Relaxed structures: Re2AgGa

Hydrostatic pressure was applied to Re2AgGa. The atoms and the lattice relaxed at each pressure.

Re2AgGa (P4/mmm), at 2 GPa, relaxed in r2SCAN (VASP):
{"group": "P4/mmm", "cell": {"a": 2.981, "c": 6.666}, "sites": [["Ag", "1c", 0.5, 0.5, 0], ["Ga", "1d", 0.5, 0.5, 0.5], ["Re", "2g", 0, 0, 0.2808]]}

Re2AgGa (P4/mmm), at 2 GPa, relaxed in PBEsol (Quantum ESPRESSO):
{"group": "P4/mmm", "cell": {"a": 2.976, "c": 6.585}, "sites": [["Ag", "1c", 0.5, 0.5, 0], ["Ga", "1d", 0.5, 0.5, 0.5], ["Re", "2g", 0, 0, 0.2784]]}

Re2AgGa (P4/mmm), at 4 GPa, relaxed in r2SCAN (VASP):
{"group": "P4/mmm", "cell": {"a": 2.969, "c": 6.66}, "sites": [["Ag", "1c", 0.5, 0.5, 0], ["Ga", "1d", 0.5, 0.5, 0.5], ["Re", "2g", 0, 0, 0.2797]]}

Re2AgGa (P4/mmm), at 4 GPa, relaxed in PBEsol (Quantum ESPRESSO):
{"group": "P4/mmm", "cell": {"a": 2.968, "c": 6.567}, "sites": [["Ag", "1c", 0.5, 0.5, 0], ["Ga", "1d", 0.5, 0.5, 0.5], ["Re", "2g", 0, 0, 0.2778]]}

Re2AgGa (P4/mmm), at 8 GPa, relaxed in r2SCAN (VASP) (doubtful):
{"group": "P4/mmm", "cell": {"a": 2.954, "c": 6.624}, "sites": [["Ag", "1c", 0.5, 0.5, 0], ["Ga", "1d", 0.5, 0.5, 0.5], ["Re", "2g", 0, 0, 0.2785]]}

Re2AgGa (P4/mmm), at 8 GPa, relaxed in PBEsol (Quantum ESPRESSO):
{"group": "P4/mmm", "cell": {"a": 2.954, "c": 6.531}, "sites": [["Ag", "1c", 0.5, 0.5, 0], ["Ga", "1d", 0.5, 0.5, 0.5], ["Re", "2g", 0, 0, 0.2768]]}
